Computed properties of Ca4Nb2Se9 (P63/m)

Ca4Nb2Se9 was built from Ba4Nb2O9 (P63/m) by replacing Ba by Ca, then replacing O by Se.

We optimised the atoms and lattice with plane-wave PBEsol in our DFT code, keeping the symmetry. We then ran the hybrid HSE06 (our DFT code) on the result. For comparison we relaxed it with the machine-learned potential MACE-MPA-0.

Computing times, on virtual CPUs of a shared AMD EPYC server
Method | k-points | One run
PBEsol (our DFT code) | 4×4×1 | 33 s on 2 CPUs
r2SCAN (our DFT code) | 4×4×1 | 18 s on 2 CPUs
HSE06 (our DFT code) | 2×2×1 | 26 s on 4 CPUs
DD-RSH-CAM (our DFT code) | 2×2×1 | 42 s on 4 CPUs
MACE-MPA-0 | n/a | under 1 s on 1 CPU
One run is the wall time to compute the 30-atom cell from scratch, at fixed geometry with those k-points, plus any analysis of its bands, orbitals and charges, which differs between methods. One run of DD-RSH-CAM (our DFT code) leaves out the run for its permittivity.

A machine-learned potential finds that this structure, once disturbed, distorts and gains at least 22 meV per atom.

data_Ca4Nb2Se9
_symmetry_space_group_name_H-M 'P63/m'
_symmetry_Int_Tables_number 176
_cell_length_a 7.019
_cell_length_b 7.019
_cell_length_c 19.155
_cell_angle_alpha 90
_cell_angle_beta 90
_cell_angle_gamma 120
loop_
_atom_site_label
_atom_site_fract_x
_atom_site_fract_y
_atom_site_fract_z
Se1 0.4153 0.0251 0.25
Se2 0.3382 0.2947 0.0942
Nb1 0.6667 0.3333 0.1505
Ca1 0 0 0.25
Ca2 0 0 0
Ca3 0.3333 0.6667 0.1542

At 0 K, PBEsol finds it unstable, with imaginary vibration at the zone centre (down to 90i cm⁻¹).

Property | Method and value
Band gap (eV) | PBEsol gives 1.17, HSE06 gives 1.93
Formation energy (eV/atom) | PBEsol gives −1.250, MACE-MPA-0 gives −1.250
Volume per atom (Å³) | PBEsol gives 27.24, MACE-MPA-0 gives 28.63
Harmonic-mean electron mass (m_e) | PBEsol gives 0.557

In PBEsol the gap is direct; the valence edge is mainly Se p; the conduction edge is mainly Nb d. r2SCAN in our DFT code disagrees on the harmonic-mean electron mass, giving 0.739 m_e. rMGGAC in the program VASP has no result, as it failed a test of convergence.